Relaxed structures: HfTi7Si8

One point defect at a time was put into HfTi7Si8: Si vacancy (site 1 of 8); Ti vacancy (site 2 of 7); H interstitial. The perfect cell has 32 atoms. Its lattice was held, and the atoms relaxed.

A neutral Si vacancy (site 1 of 8) in HfTi7Si8 (Pm), 32-atom cell, relaxed in r2SCAN:
31
Lattice="-5.0275 3.6462 0.0106 5.0275 3.6462 -0.0106 0.0278 -3.6462 -13.1252" pbc="T T T"
Si -1.729 -1.823 -12.82
Si -1.703 1.823 -12.796
Ti 0.725 -1.823 -11.966
Ti 0.72 1.823 -12.033
Ti -1.842 0.013 -11.006
Ti 3.186 -0.013 -11.017
Si 0.697 0.079 -10.153
Si 0.697 3.567 -10.153
Si -0.665 -1.823 -9.675
Ti -3.19 1.823 -8.682
Ti 1.939 1.823 -8.687
Hf -0.668 0.006 -7.761
Hf -0.668 3.64 -7.761
Si 1.778 0.003 -6.816
Si 1.778 3.644 -6.816
Si -1.829 1.823 -6.224
Si 3.214 1.823 -6.21
Ti -4.402 1.823 -5.366
Ti 0.627 1.823 -5.39
Ti -1.87 3.643 -4.4
Ti 3.158 3.65 -4.411
Si 0.729 0.001 -3.555
Si 0.729 3.645 -3.555
Si -0.712 1.823 -2.973
Si -0.712 5.469 -2.975
Ti -3.142 1.823 -2.119
Ti 1.888 1.823 -2.128
Ti -0.619 3.649 -1.153
Ti 4.408 3.643 -1.164
Si 1.829 3.639 -0.297
Si -3.198 3.654 -0.286

A neutral Si vacancy (site 1 of 8) in HfTi7Si8 (Pm), 32-atom cell, relaxed in PBE:
31
Lattice="-5.0468 3.6619 0.0108 5.0468 3.6619 -0.0108 0.0283 -3.6619 -13.1831" pbc="T T T"
Si -1.73 -1.831 -12.87
Si -1.706 1.831 -12.854
Ti 0.723 1.831 -12.084
Ti 0.73 -1.831 -12.017
Ti -1.848 0.018 -11.053
Ti 3.199 -0.018 -11.064
Si 0.705 0.085 -10.199
Si 0.705 3.576 -10.199
Si -0.671 -1.831 -9.718
Ti -3.196 1.831 -8.725
Ti 1.948 1.831 -8.724
Hf -0.673 0.014 -7.802
Hf -0.673 3.648 -7.802
Si 1.781 0.002 -6.85
Si 1.781 3.66 -6.85
Si -1.831 1.831 -6.244
Si 3.234 1.831 -6.238
Ti -4.417 1.831 -5.39
Ti 0.632 1.831 -5.413
Ti -1.877 3.66 -4.419
Ti 3.17 3.664 -4.43
Si 0.736 0.001 -3.572
Si 0.736 3.661 -3.572
Si -0.723 1.831 -2.984
Si -0.722 5.493 -2.985
Ti -3.157 1.831 -2.126
Ti 1.892 1.831 -2.137
Ti -0.624 3.663 -1.158
Ti 4.423 3.66 -1.169
Si -3.217 3.669 -0.288
Si 1.83 3.654 -0.299

A neutral Ti vacancy (site 2 of 7) in HfTi7Si8 (Pm), 32-atom cell, relaxed in r2SCAN:
31
Lattice="-5.0275 3.6462 0.0106 5.0275 3.6462 -0.0106 0.0278 -3.6462 -13.1252" pbc="T T T"
Si -1.764 -1.773 -12.777
Si -1.764 1.773 -12.777
Ti 0.685 -1.822 -12.017
Ti 0.685 1.822 -12.017
Ti 3.188 0 -11.052
Si 0.782 0 -10.202
Si 0.775 3.646 -10.166
Si -0.759 -1.77 -9.743
Si -0.759 1.77 -9.743
Ti 1.868 1.807 -8.655
Ti -3.16 1.839 -8.645
Hf -0.614 0 -7.719
Hf -0.629 3.646 -7.747
Si 1.817 0 -6.785
Si 1.819 3.646 -6.805
Si -1.801 1.827 -6.183
Si 3.227 1.819 -6.194
Ti -4.382 1.82 -5.361
Ti 0.645 1.826 -5.372
Ti -1.87 3.646 -4.37
Ti 3.158 3.646 -4.402
Si 0.722 0 -3.553
Si 0.729 3.646 -3.552
Si -0.711 1.821 -2.967
Si -0.711 5.471 -2.967
Ti -3.149 1.826 -2.132
Ti 1.879 1.82 -2.143
Ti -0.603 3.646 -1.158
Ti 4.376 3.646 -1.174
Si -3.243 3.646 -0.272
Si 1.842 3.646 -0.312

A neutral Ti vacancy (site 2 of 7) in HfTi7Si8 (Pm), 32-atom cell, relaxed in PBE:
31
Lattice="-5.0468 3.6619 0.0108 5.0468 3.6619 -0.0108 0.0283 -3.6619 -13.1831" pbc="T T T"
Si -1.766 -1.774 -12.822
Si -1.766 1.774 -12.822
Ti 0.691 -1.829 -12.071
Ti 0.691 1.829 -12.071
Ti 3.203 0 -11.104
Si 0.793 0 -10.248
Si 0.796 3.662 -10.218
Si -0.77 -1.773 -9.795
Si -0.77 1.773 -9.795
Ti -3.172 1.847 -8.683
Ti 1.875 1.814 -8.694
Hf -0.62 0 -7.757
Hf -0.634 3.662 -7.791
Si 1.819 0 -6.817
Si 1.82 3.662 -6.837
Si -1.801 1.836 -6.208
Si 3.245 1.826 -6.219
Ti -4.398 1.828 -5.384
Ti 0.649 1.834 -5.395
Ti -1.877 3.662 -4.389
Ti 3.169 3.662 -4.421
Si 0.729 0 -3.568
Si 0.735 3.662 -3.567
Si -0.721 1.829 -2.975
Si -0.721 5.495 -2.975
Ti -3.163 1.835 -2.139
Ti 1.884 1.827 -2.15
Ti -0.608 3.662 -1.162
Ti 4.391 3.662 -1.174
Si -3.262 3.662 -0.275
Si 1.848 3.662 -0.314

A neutral H interstitial in HfTi7Si8 (Pm), 32-atom cell, relaxed in r2SCAN:
33
Lattice="-5.0275 3.6462 0.0106 5.0275 3.6462 -0.0106 0.0278 -3.6462 -13.1252" pbc="T T T"
Si -1.759 -1.823 -12.868
Si -1.761 1.823 -12.857
Ti 0.671 -1.823 -12.013
Ti 0.675 1.823 -12.019
Ti 3.182 0.015 -11.059
Ti -1.846 -0.015 -11.048
Si 0.773 0.003 -10.184
Si 0.773 3.643 -10.184
Si -0.742 1.823 -9.7
Si -0.705 -1.823 -9.644
Ti -3.126 1.823 -8.678
Ti 1.877 1.823 -8.683
Hf -0.628 0.018 -7.718
Hf -0.628 3.628 -7.718
H 0.384 1.823 -7.361
Si 1.832 -0.03 -6.789
Si 1.832 3.676 -6.789
Si 3.211 1.823 -6.195
Si -1.832 1.823 -6.134
Ti -4.4 1.823 -5.364
Ti 0.638 1.823 -5.4
Ti 3.153 3.637 -4.387
Ti -1.875 3.655 -4.376
Si 0.72 0.002 -3.554
Si 0.72 3.644 -3.554
Si -0.719 1.823 -2.966
Si -0.716 5.469 -2.963
Ti -3.152 1.823 -2.128
Ti 1.878 1.823 -2.136
Ti -0.643 3.648 -1.151
Ti 4.385 3.645 -1.162
Si -3.236 3.647 -0.309
Si 1.791 3.645 -0.319

A neutral H interstitial in HfTi7Si8 (Pm), 32-atom cell, relaxed in PBE:
33
Lattice="-5.0468 3.6619 0.0108 5.0468 3.6619 -0.0108 0.0283 -3.6619 -13.1831" pbc="T T T"
Si -1.76 -1.831 -12.925
Si -1.761 1.831 -12.914
Ti 0.675 -1.831 -12.064
Ti 0.68 1.831 -12.07
Ti -1.851 -0.015 -11.1
Ti 3.196 0.015 -11.111
Si 0.784 0.003 -10.229
Si 0.784 3.659 -10.229
Si -0.713 -1.831 -9.689
Si -0.751 1.831 -9.744
Ti -3.139 1.831 -8.716
Ti 1.886 1.831 -8.721
Hf -0.633 0.017 -7.755
Hf -0.633 3.645 -7.755
H 0.389 1.831 -7.395
Si 1.835 -0.031 -6.82
Si 1.835 3.693 -6.82
Si -1.831 1.831 -6.156
Si 3.228 1.831 -6.217
Ti -4.416 1.831 -5.386
Ti 0.643 1.831 -5.422
Ti -1.882 3.671 -4.394
Ti 3.165 3.653 -4.405
Si 0.727 0.002 -3.571
Si 0.727 3.66 -3.571
Si -0.729 1.831 -2.977
Si -0.725 5.493 -2.974
Ti -3.167 1.831 -2.136
Ti 1.883 1.831 -2.144
Ti -0.647 3.663 -1.158
Ti 4.4 3.66 -1.168
Si -3.256 3.663 -0.311
Si 1.791 3.661 -0.322
